Relaxed structures: Pt3Pb2TeS

Biaxial strain was applied to Pt3Pb2TeS in the (0001) plane. Positive strain is tensile. The atoms and the rest of the lattice relaxed, so that the only stress is the imposed one.

Pt3Pb2TeS (R3m), -1.5% biaxial strain in the (0001) plane, relaxed in PBE (VASP):
{"group": "R3m", "cell": {"a": 6.215, "c": 14.734}, "sites": [["Pb", "3a", 0, 0, 0.4905], ["Pb", "3a", 0, 0, 0.9964], ["Pt", "9b", 0.1734, 0.3467, 0.8393], ["S", "3a", 0, 0, 0.2797], ["Te", "3a", 0, 0, 0.7155]]}

Pt3Pb2TeS (R3m), -0.75% biaxial strain in the (0001) plane, relaxed in PBE (VASP):
{"group": "R3m", "cell": {"a": 6.262, "c": 14.624}, "sites": [["Pb", "3a", 0, 0, 0.491], ["Pb", "3a", 0, 0, 0.995], ["Pt", "9b", 0.1746, 0.3492, 0.8391], ["S", "3a", 0, 0, 0.28], ["Te", "3a", 0, 0, 0.7168]]}

Pt3Pb2TeS (R3m), +0.75% biaxial strain in the (0001) plane, relaxed in PBE (VASP):
{"group": "R3m", "cell": {"a": 6.357, "c": 14.415}, "sites": [["Pb", "3a", 0, 0, 0.4921], ["Pb", "3a", 0, 0, 0.9922], ["Pt", "9b", 0.177, 0.3539, 0.8386], ["S", "3a", 0, 0, 0.2806], ["Te", "3a", 0, 0, 0.7195]]}

Pt3Pb2TeS (R3m), +1.5% biaxial strain in the (0001) plane, relaxed in PBE (VASP) (doubtful):
{"group": "R3m", "cell": {"a": 6.404, "c": 14.321}, "sites": [["Pb", "3a", 0, 0, 0.4926], ["Pb", "3a", 0, 0, 0.9908], ["Pt", "9b", 0.178, 0.356, 0.8383], ["S", "3a", 0, 0, 0.2808], ["Te", "3a", 0, 0, 0.7208]]}

Pt3Pb2TeS (R3m), +1.5% biaxial strain in the (0001) plane, other dimensions held, relaxed in PBE (VASP):
{"group": "R3m", "cell": {"a": 6.404, "c": 14.514}, "sites": [["Pb", "3a", 0, 0, 0.4932], ["Pb", "3a", 0, 0, 0.9898], ["Pt", "9b", 0.1778, 0.3556, 0.8386], ["S", "3a", 0, 0, 0.2796], ["Te", "3a", 0, 0, 0.7216]]}
